Relaxed structures: NpAsSe

One point defect at a time was put into NpAsSe: As vacancy; Se vacancy; Np vacancy. The perfect cell has 24 atoms. In each cell the atoms and the lattice relaxed.

NpAsSe (P4/nmm), spin-polarized, relaxed in PBEsol:
{"group": "P4/nmm", "origin": 2, "cell": {"a": 3.914, "c": 8.174}, "sites": [["As", "2a", 0.25, 0.75, 0], ["Np", "2c", 0.25, 0.25, 0.2782], ["Se", "2c", 0.25, 0.25, 0.6381]]}

NpAsSe (P4/nmm), spin-polarized, relaxed in r2SCAN:
{"group": "P4/nmm", "origin": 2, "cell": {"a": 3.992, "c": 8.742}, "sites": [["As", "2a", 0.25, 0.75, 0], ["Np", "2c", 0.25, 0.25, 0.2737], ["Se", "2c", 0.25, 0.25, 0.6302]]}

A neutral As vacancy in NpAsSe (P4/nmm), 24-atom cell, spin-polarized, relaxed in PBEsol:
{"group": "I-4m2", "cell": {"a": 7.817, "c": 16.264}, "sites": [["As", "2b", 0, 0, 0.5], ["As", "4f", 0, 0.5, 0.0011], ["As", "8g", 0.2486, 0.2486, 0], ["Np", "8i", 0, 0.2493, 0.3588], ["Np", "8i", 0, 0.2543, 0.8611], ["Se", "8i", 0, 0.2461, 0.178], ["Se", "8i", 0, 0.2493, 0.6818]]}

A neutral Se vacancy in NpAsSe (P4/nmm), 24-atom cell, spin-polarized, relaxed in PBEsol:
{"group": "I4mm", "cell": {"a": 7.812, "c": 16.327}, "sites": [["As", "8d", 0, 0.2462, 0.4995], ["As", "8d", 0, 0.25, 0.9992], ["Np", "2a", 0, 0, 0.1333], ["Np", "2a", 0, 0, 0.6414], ["Np", "4b", 0, 0.5, 0.1391], ["Np", "8c", 0.2499, 0.2499, 0.3613], ["Se", "2a", 0, 0, 0.8198], ["Se", "4b", 0, 0.5, 0.3186], ["Se", "8c", 0.2459, 0.2459, 0.1828]]}

A neutral Np vacancy in NpAsSe (P4/nmm), 24-atom cell, spin-polarized, relaxed in PBEsol:
{"group": "I4mm", "cell": {"a": 7.757, "c": 16.253}, "sites": [["As", "8d", 0, 0.2487, 0.0014], ["As", "8d", 0, 0.2518, 0.4993], ["Np", "2a", 0, 0, 0.6419], ["Np", "4b", 0, 0.5, 0.1406], ["Np", "8c", 0.2493, 0.2493, 0.3592], ["Se", "2a", 0, 0, 0.3199], ["Se", "2a", 0, 0, 0.8199], ["Se", "4b", 0, 0.5, 0.3191], ["Se", "8c", 0.2465, 0.2465, 0.18]]}
